Ba2C2Cl (C2/c)

This crystal was modelled from Ba2C2I (P-1) by replacing I by Cl.

Structure relaxed by r2SCAN in the program VASP. Relaxed separately: PBEsol (GPAW) and the machine-learned potential SevenNet-0.

Computing times, on virtual CPUs of a shared Intel Xeon server
Method | k-points | One run
r2SCAN (VASP) | 7×4×7 | not given
PBEsol (GPAW) | 7×4×7 | 3.7 min on 4 CPUs
HSE06 (VASP) | 8×4×8 | not given
SevenNet-0 | n/a | under 1 s on 1 CPU
One run is the wall time to compute the 10-atom cell from scratch, at fixed geometry with those k-points, plus any analysis of its bands, orbitals and charges, which differs between methods. HSE06 (VASP) takes its exact exchange from every second k-point along each axis.

The formation energy's elemental references include diamond-cubic C. The density of states is a broadened average over interpolated bands, and can be 20% or more from the value at the Fermi level itself.

The crystal is monoclinic (C2/c). Its primitive cell in JSON:
{"lattice_angstrom": [[4.5775, -0.0844, 0.0939], [0.1396, 7.6709, 0.0898], [2.1629, 1.531, 7.6002]], "species": ["C", "C", "C", "C", "Cl", "Cl", "Ba", "Ba", "Ba", "Ba"], "fractional": [[0.1233, 0.9758, 0.4521], [0.8767, 0.0242, 0.5479], [0.4246, 0.4758, 0.4521], [0.5754, 0.5242, 0.5479], [0.29, 0.75, 0.0], [0.71, 0.25, 0.0], [0.0589, 0.3602, 0.2747], [0.9411, 0.6398, 0.7253], [0.3336, 0.1398, 0.7253], [0.6664, 0.8602, 0.2747]]}

Property | r2SCAN | PBEsol | SevenNet-0
Formation energy (eV/atom) | −1.037 | −0.775 | −0.987
Volume per atom (Å³) | 26.48 | 25.46 | 28.49
Density of states at E_F (states/eV per atom) | 0.38 | 0.36 | n/a

It has no band gap in r2SCAN, and the states at the Fermi level are mainly Ba d and C p. It has none in HSE06 either.

At 0 K, SevenNet-0 finds almost no stiffness against one strain.